Relaxed structures: ZnO

A uniaxial stress strained ZnO along [11-20]. Positive strain is tensile. The atoms and the rest of the lattice relaxed, so that the only stress is the imposed one.

ZnO (P63mc), -1.5% uniaxial strain along [11-20], relaxed in PBEsol:
{"group": "Cmc2_1", "cell": {"a": 3.182, "b": 5.633, "c": 5.235}, "sites": [["O", "4a", 0, 0.3357, 0.1214], ["Zn", "4a", 0, 0.3346, 0.4983]]}

ZnO (P63mc), -0.75% uniaxial strain along [11-20], relaxed in PBEsol:
{"group": "Cmc2_1", "cell": {"a": 3.206, "b": 5.614, "c": 5.225}, "sites": [["O", "4a", 0, 0.3346, 0.1209], ["Zn", "4a", 0, 0.334, 0.4988]]}

ZnO (P63mc), +0.75% uniaxial strain along [11-20], relaxed in PBEsol:
{"group": "Cmc2_1", "cell": {"a": 3.254, "b": 5.575, "c": 5.204}, "sites": [["O", "4a", 0, 0.3321, 0.6199], ["Zn", "4a", 0, 0.3327, 0.9998]]}

ZnO (P63mc), +1.5% uniaxial strain along [11-20], relaxed in PBEsol:
{"group": "Cmc2_1", "cell": {"a": 3.278, "b": 5.555, "c": 5.193}, "sites": [["O", "4a", 0, 0.3308, 0.6193], ["Zn", "4a", 0, 0.3321, 0.0004]]}

ZnO (P63mc), +1.5% uniaxial strain along [11-20], other dimensions held, relaxed in PBEsol:
{"group": "Cmc2_1", "cell": {"a": 3.278, "b": 5.594, "c": 5.214}, "sites": [["O", "4a", 0, 0.3316, 0.6194], ["Zn", "4a", 0, 0.3325, 0.0003]]}
